Relaxed structures: Pt3In

In Pt3In, one In atom in 8 was replaced by Nb or Ta. All runs used one cell of 32 atoms, in which the atoms and the lattice relaxed.

Pt3In (Pm-3m), relaxed in rMS-RPBEl (VASP):
{"group": "Pm-3m", "cell": {"a": 3.997}, "sites": [["In", "1a", 0, 0, 0], ["Pt", "3c", 0, 0.5, 0.5]]}

Nb substituting for In in Pt3In (Pm-3m), 1 in 8, relaxed in r2SCAN (our DFT code):
{"group": "Pm-3m", "cell": {"a": 8.017}, "sites": [["In", "1b", 0.5, 0.5, 0.5], ["In", "3c", 0, 0.5, 0.5], ["In", "3d", 0, 0, 0.5], ["Nb", "1a", 0, 0, 0], ["Pt", "12i", 0, 0.2454, 0.2454], ["Pt", "12j", 0.2493, 0.2493, 0.5]]}

Nb substituting for In in Pt3In (Pm-3m), 1 in 8, relaxed in PBEsol (our DFT code):
{"group": "Pm-3m", "cell": {"a": 7.974}, "sites": [["In", "1b", 0.5, 0.5, 0.5], ["In", "3c", 0, 0.5, 0.5], ["In", "3d", 0, 0, 0.5], ["Nb", "1a", 0, 0, 0], ["Pt", "12i", 0, 0.2453, 0.2453], ["Pt", "12j", 0.2493, 0.2493, 0.5]]}

Nb substituting for In in Pt3In (Pm-3m), 1 in 8, relaxed in r2SCAN+SOC (our DFT code):
{"group": "Pm-3m", "cell": {"a": 8.013}, "sites": [["In", "1b", 0.5, 0.5, 0.5], ["In", "3c", 0, 0.5, 0.5], ["In", "3d", 0, 0, 0.5], ["Nb", "1a", 0, 0, 0], ["Pt", "12i", 0, 0.2455, 0.2455], ["Pt", "12j", 0.2493, 0.2493, 0.5]]}

Nb substituting for In in Pt3In (Pm-3m), 1 in 8, relaxed in rMS-RPBEl (VASP):
{"group": "Pm-3m", "cell": {"a": 7.981}, "sites": [["In", "1b", 0.5, 0.5, 0.5], ["In", "3c", 0, 0.5, 0.5], ["In", "3d", 0, 0, 0.5], ["Nb", "1a", 0, 0, 0], ["Pt", "12i", 0, 0.2453, 0.2453], ["Pt", "12j", 0.2493, 0.2493, 0.5]]}

Nb substituting for In in Pt3In (Pm-3m), 1 in 8, relaxed in HSE06 (our DFT code):
{"group": "Pm-3m", "cell": {"a": 7.998}, "sites": [["In", "1b", 0.5, 0.5, 0.5], ["In", "3c", 0, 0.5, 0.5], ["In", "3d", 0, 0, 0.5], ["Nb", "1a", 0, 0, 0], ["Pt", "12i", 0, 0.2452, 0.2452], ["Pt", "12j", 0.2492, 0.2492, 0.5]]}

Ta substituting for In in Pt3In (Pm-3m), 1 in 8, relaxed in r2SCAN (our DFT code):
{"group": "Pm-3m", "cell": {"a": 8.015}, "sites": [["In", "1b", 0.5, 0.5, 0.5], ["In", "3c", 0, 0.5, 0.5], ["In", "3d", 0, 0, 0.5], ["Pt", "12i", 0, 0.2451, 0.2451], ["Pt", "12j", 0.2492, 0.2492, 0.5], ["Ta", "1a", 0, 0, 0]]}

Ta substituting for In in Pt3In (Pm-3m), 1 in 8, relaxed in PBEsol (our DFT code):
{"group": "Pm-3m", "cell": {"a": 7.973}, "sites": [["In", "1b", 0.5, 0.5, 0.5], ["In", "3c", 0, 0.5, 0.5], ["In", "3d", 0, 0, 0.5], ["Pt", "12i", 0, 0.2453, 0.2453], ["Pt", "12j", 0.2493, 0.2493, 0.5], ["Ta", "1a", 0, 0, 0]]}

Ta substituting for In in Pt3In (Pm-3m), 1 in 8, relaxed in r2SCAN+SOC (our DFT code):
{"group": "Pm-3m", "cell": {"a": 8.012}, "sites": [["In", "1b", 0.5, 0.5, 0.5], ["In", "3c", 0, 0.5, 0.5], ["In", "3d", 0, 0, 0.5], ["Pt", "12i", 0, 0.2452, 0.2452], ["Pt", "12j", 0.2493, 0.2493, 0.5], ["Ta", "1a", 0, 0, 0]]}

Ta substituting for In in Pt3In (Pm-3m), 1 in 8, relaxed in rMS-RPBEl (VASP):
{"group": "Pm-3m", "cell": {"a": 7.981}, "sites": [["In", "1b", 0.5, 0.5, 0.5], ["In", "3c", 0, 0.5, 0.5], ["In", "3d", 0, 0, 0.5], ["Pt", "12i", 0, 0.2452, 0.2452], ["Pt", "12j", 0.2493, 0.2493, 0.5], ["Ta", "1a", 0, 0, 0]]}

Ta substituting for In in Pt3In (Pm-3m), 1 in 8, relaxed in HSE06 (our DFT code):
{"group": "Pm-3m", "cell": {"a": 7.998}, "sites": [["In", "1b", 0.5, 0.5, 0.5], ["In", "3c", 0, 0.5, 0.5], ["In", "3d", 0, 0, 0.5], ["Pt", "12i", 0, 0.245, 0.245], ["Pt", "12j", 0.2492, 0.2492, 0.5], ["Ta", "1a", 0, 0, 0]]}
